Relaxed structures: PtGe

Films of PtGe with (010) faces were cut to different thicknesses. Each has the bulk's composition, and bare surfaces. The in-plane lattice was held at the bulk's, and all atoms relaxed.

The (010) surface of PtGe (Pnma), 5.6 Å film, relaxed in PBEsol (VASP):
12
Lattice="6.0897 0 0 0 5.7392 0 0 0 16.7007" pbc="T T F"
Ge 2.608 1.073 6.479
Ge 0.437 3.943 6.479
Pt 4.859 0.048 6.695
Pt 4.275 2.918 6.695
Ge 5.625 1.747 8.35
Pt 1.806 2.814 8.35
Ge 3.51 4.616 8.35
Pt 1.239 5.684 8.35
Pt 4.859 0.048 10.006
Pt 4.275 2.918 10.006
Ge 2.608 1.073 10.222
Ge 0.437 3.943 10.222
